Crystal record: Mg2Cl3Br (P3m1)

The starting structure is that of MgCl2 (P-3m1), with 1/4 of the Cl replaced by Br in one ordered arrangement.

Structure relaxed by PBE+D3(BJ) in our DFT code. Also run on that structure: G0W0@PBE (VASP). Relaxed separately: the machine-learned potential PET-MAD-S 1.6+D3(BJ).

The G0W0@PBE gap is rough, as its k-mesh is coarse. The formation energy's elemental references include the Br2 molecule.

The crystal is trigonal (P3m1). Its primitive cell in POSCAR format:
Mg2Cl3Br
1.0
3.6762 0 0
-1.8381 3.1837 0
0 0 11.9135
Mg Cl Br
2 3 1
Direct
0.3333 0.6667 0.0099
0.3333 0.6667 0.4962
0.6667 0.3333 0.1234
0 0 0.3822
0.6667 0.3333 0.61
0 0 0.8783

Property | Method and value
Band gap (eV) | PBE+D3(BJ) gives 4.60, G0W0@PBE gives 7.19
Formation energy (eV/atom) | PBE+D3(BJ) gives −1.936, PET-MAD-S 1.6+D3(BJ) gives −2.141
Volume per atom (Å³) | PBE+D3(BJ) gives 23.24, PET-MAD-S 1.6+D3(BJ) gives 23.12
Bulk modulus (GPa) | PBE+D3(BJ) gives 21, PET-MAD-S 1.6+D3(BJ) gives 25
Harmonic-mean electron mass (m_e) | PBE+D3(BJ) gives 0.359
Harmonic-mean hole mass (m_e) | PBE+D3(BJ) gives 0.87

In PBE+D3(BJ) the gap is direct; the valence edge is mainly Br p; the conduction edge is mainly Cl s and Mg s.

At 0 K, PBE+D3(BJ) finds a vibration that is very soft or unstable, though PBE+D3(BJ) in the program VASP finds no imaginary vibration at the zone centre.

Computing times, on virtual CPUs of a shared Intel Xeon (Granite Rapids) server
Method | k-points | One run
PBE+D3(BJ) (our DFT code) | 8×8×2 | not given
GLLB-SC (GPAW) | 8×8×2 | 1.8 min on 1 CPU
HSE06@PBE (GPAW) | 5×5×1 | 43 s on 2 CPUs
G0W0@PBE (VASP) | 4×4×1 | not given
PET-MAD-S 1.6+D3(BJ) | n/a | under 1 s on 1 CPU
One run is the wall time to compute the 6-atom cell from scratch, at fixed geometry with those k-points, plus any analysis of its bands, orbitals and charges, which differs between methods.